Relaxed structures: KZnSb

In KZnSb, one Zn atom in 8 was replaced by Li, Al or In. All runs used one cell of 24 atoms, in which the atoms and the lattice relaxed.

KZnSb (P-6m2), relaxed in r2SCAN+D3(BJ):
{"group": "P-6m2", "cell": {"a": 4.487, "c": 5.269}, "sites": [["K", "1a", 0, 0, 0], ["Sb", "1f", "2/3", "1/3", 0.5], ["Zn", "1d", "1/3", "2/3", 0.5]]}

Li substituting for Zn in KZnSb (P-6m2), 1 in 8, spin-polarized, relaxed in r2SCAN:
{"group": "P-6m2", "cell": {"a": 9.025, "c": 10.776}, "sites": [["K", "2h", "1/3", "2/3", 0.2453], ["K", "6n", 0.3334, 0.1667, 0.2459], ["Li", "1a", 0, 0, 0], ["Sb", "1e", "2/3", "1/3", 0], ["Sb", "1f", "2/3", "1/3", 0.5], ["Sb", "3j", 0.1671, 0.3342, 0], ["Sb", "3k", 0.1666, 0.3332, 0.5], ["Zn", "1b", 0, 0, 0.5], ["Zn", "3j", 0.0057, 0.5029, 0], ["Zn", "3k", 0.0002, 0.5001, 0.5]]}

Li substituting for Zn in KZnSb (P-6m2), 1 in 8, spin-polarized, relaxed in PBEsol:
{"group": "P-6m2", "cell": {"a": 8.966, "c": 10.656}, "sites": [["K", "2h", "1/3", "2/3", 0.244], ["K", "6n", 0.3331, 0.1666, 0.245], ["Li", "1a", 0, 0, 0], ["Sb", "1e", "2/3", "1/3", 0], ["Sb", "1f", "2/3", "1/3", 0.5], ["Sb", "3j", 0.1665, 0.333, 0], ["Sb", "3k", 0.1666, 0.3332, 0.5], ["Zn", "1b", 0, 0, 0.5], ["Zn", "3j", 0.0058, 0.5029, 0], ["Zn", "3k", 0.0001, 0.5001, 0.5]]}

Li substituting for Zn in KZnSb (P-6m2), 1 in 8, spin-polarized, relaxed in r2SCAN+D3(BJ):
{"group": "P-6m2", "cell": {"a": 8.976, "c": 10.581}, "sites": [["K", "2h", "1/3", "2/3", 0.2458], ["K", "6n", 0.3331, 0.1666, 0.2463], ["Li", "1a", 0, 0, 0], ["Sb", "1e", "2/3", "1/3", 0], ["Sb", "1f", "2/3", "1/3", 0.5], ["Sb", "3j", 0.1668, 0.3336, 0], ["Sb", "3k", 0.1666, 0.3332, 0.5], ["Zn", "1b", 0, 0, 0.5], ["Zn", "3j", 0.0056, 0.5028, 0], ["Zn", "3k", 0.0001, 0.5001, 0.5]]}

Al substituting for Zn in KZnSb (P-6m2), 1 in 8, spin-polarized, relaxed in r2SCAN:
{"group": "P-6m2", "cell": {"a": 9.044, "c": 10.772}, "sites": [["Al", "1a", 0, 0, 0], ["K", "2h", "1/3", "2/3", 0.2556], ["K", "6n", 0.3336, 0.1668, 0.2544], ["Sb", "1e", "2/3", "1/3", 0], ["Sb", "1f", "2/3", "1/3", 0.5], ["Sb", "3j", 0.1691, 0.3382, 0], ["Sb", "3k", 0.1666, 0.3332, 0.5], ["Zn", "1b", 0, 0, 0.5], ["Zn", "3j", 0.5018, 0.0036, 0], ["Zn", "3k", 0.0003, 0.5001, 0.5]]}

Al substituting for Zn in KZnSb (P-6m2), 1 in 8, spin-polarized, relaxed in PBEsol:
{"group": "P-6m2", "cell": {"a": 8.995, "c": 10.634}, "sites": [["Al", "1a", 0, 0, 0], ["K", "2h", "1/3", "2/3", 0.2564], ["K", "6n", 0.3344, 0.1672, 0.2556], ["Sb", "1e", "2/3", "1/3", 0], ["Sb", "1f", "2/3", "1/3", 0.5], ["Sb", "3j", 0.1692, 0.3383, 0], ["Sb", "3k", 0.1666, 0.3332, 0.5], ["Zn", "1b", 0, 0, 0.5], ["Zn", "3j", 0.502, 0.004, 0], ["Zn", "3k", 0.0003, 0.5001, 0.5]]}

Al substituting for Zn in KZnSb (P-6m2), 1 in 8, spin-polarized, relaxed in r2SCAN+D3(BJ):
{"group": "P-6m2", "cell": {"a": 8.992, "c": 10.571}, "sites": [["Al", "1a", 0, 0, 0], ["K", "2h", "1/3", "2/3", 0.2555], ["K", "6n", 0.3337, 0.1668, 0.2543], ["Sb", "1e", "2/3", "1/3", 0], ["Sb", "1f", "2/3", "1/3", 0.5], ["Sb", "3j", 0.1692, 0.3383, 0], ["Sb", "3k", 0.1666, 0.3332, 0.5], ["Zn", "1b", 0, 0, 0.5], ["Zn", "3j", 0.5017, 0.0035, 0], ["Zn", "3k", 0.0003, 0.5002, 0.5]]}

In substituting for Zn in KZnSb (P-6m2), 1 in 8, spin-polarized, relaxed in r2SCAN:
{"group": "P-6m2", "cell": {"a": 9.11, "c": 10.767}, "sites": [["In", "1a", 0, 0, 0], ["K", "2h", "1/3", "2/3", 0.258], ["K", "6n", 0.3337, 0.1668, 0.2543], ["Sb", "1e", "2/3", "1/3", 0], ["Sb", "1f", "2/3", "1/3", 0.5], ["Sb", "3j", 0.1756, 0.3512, 0], ["Sb", "3k", 0.1666, 0.3331, 0.5], ["Zn", "1b", 0, 0, 0.5], ["Zn", "3j", 0.5027, 0.0053, 0], ["Zn", "3k", 0.0003, 0.5002, 0.5]]}

In substituting for Zn in KZnSb (P-6m2), 1 in 8, spin-polarized, relaxed in PBEsol:
{"group": "P-6m2", "cell": {"a": 9.075, "c": 10.632}, "sites": [["In", "1a", 0, 0, 0], ["K", "2h", "1/3", "2/3", 0.2597], ["K", "6n", 0.335, 0.1675, 0.2568], ["Sb", "1e", "2/3", "1/3", 0], ["Sb", "1f", "2/3", "1/3", 0.5], ["Sb", "3j", 0.1756, 0.3513, 0], ["Sb", "3k", 0.1666, 0.3331, 0.5], ["Zn", "1b", 0, 0, 0.5], ["Zn", "3j", 0.5029, 0.0058, 0], ["Zn", "3k", 0.0003, 0.5002, 0.5]]}

In substituting for Zn in KZnSb (P-6m2), 1 in 8, spin-polarized, relaxed in r2SCAN+D3(BJ):
{"group": "P-6m2", "cell": {"a": 9.065, "c": 10.558}, "sites": [["In", "1a", 0, 0, 0], ["K", "2h", "1/3", "2/3", 0.2581], ["K", "6n", 0.334, 0.167, 0.2543], ["Sb", "1e", "2/3", "1/3", 0], ["Sb", "1f", "2/3", "1/3", 0.5], ["Sb", "3j", 0.1756, 0.3511, 0], ["Sb", "3k", 0.1665, 0.3331, 0.5], ["Zn", "1b", 0, 0, 0.5], ["Zn", "3j", 0.5027, 0.0054, 0], ["Zn", "3k", 0.0003, 0.5002, 0.5]]}
